Relaxed structures: V3Si4As2

In V3Si4As2, every V atom was replaced by Cr, Nb or Ta. Each began in the structure of V3Si4As2, and the atoms and the lattice relaxed within its symmetry.

Cr3Si4As2 (C222), held on the lattice of V3Si4As2, spin-polarized, relaxed in PBEsol (GPAW):
{"group": "C222", "cell": {"a": 4.607, "b": 7.974, "c": 6.452}, "sites": [["As", "4h", 0, 0.1666, 0.5], ["Cr", "2c", 0, 0.5, 0.5], ["Cr", "4k", 0.25, 0.25, 0.8435], ["Si", "8l", 0.246, 0.4179, 0.159]]}
